Relaxed structures: SrAl4

Films of SrAl4 with (100) faces were cut to different thicknesses. Each has the bulk's composition, and bare surfaces. The in-plane lattice was held at the bulk's, and all atoms relaxed.

The (100) surface of SrAl4 (I4/mmm), 4.5 Å film, relaxed in PBE (GPAW):
10
Lattice="11.2663 0 0 0 4.4605 0 0 0 15.228" pbc="T T F"
Al 1.326 2.23 6.401
Sr 5.633 2.23 6.442
Al 9.94 2.23 6.401
Al 2.879 0 6.576
Al 8.387 0 6.576
Al 2.754 2.23 8.652
Al 8.512 2.23 8.652
Sr 0 0 8.786
Al 4.307 0 8.827
Al 6.959 0 8.827

The (100) surface of SrAl4 (I4/mmm), 6.7 Å film, relaxed in PBE (GPAW):
15
Lattice="11.2663 0 0 0 4.4605 0 0 0 17.4561" pbc="T T F"
Al 1.337 2.23 6.336
Al 9.93 2.23 6.336
Al 2.789 0 6.528
Al 8.478 0 6.528
Sr 5.633 2.23 6.489
Sr 0 0 8.728
Al 4.31 0 8.728
Al 6.956 0 8.728
Al 2.67 2.23 8.728
Al 8.596 2.23 8.728
Al 2.789 0 10.928
Al 8.478 0 10.928
Sr 5.633 2.23 10.967
Al 1.337 2.23 11.12
Al 9.93 2.23 11.12

The (100) surface of SrAl4 (I4/mmm), 8.9 Å film, relaxed in PBE (GPAW):
20
Lattice="11.2663 0 0 0 4.4605 0 0 0 19.6841" pbc="T T F"
Al 1.337 2.23 6.345
Al 9.929 2.23 6.345
Sr 5.633 2.23 6.504
Al 2.776 0 6.553
Al 8.49 0 6.553
Sr 0 0 8.717
Al 4.319 0 8.725
Al 6.947 0 8.725
Al 2.765 2.23 8.679
Al 8.501 2.23 8.679
Al 2.868 0 11.005
Al 8.399 0 11.005
Al 1.314 2.23 10.96
Sr 5.633 2.23 10.967
Al 9.952 2.23 10.96
Al 2.857 2.23 13.131
Al 8.409 2.23 13.131
Sr 0 0 13.18
Al 4.296 0 13.339
Al 6.97 0 13.339
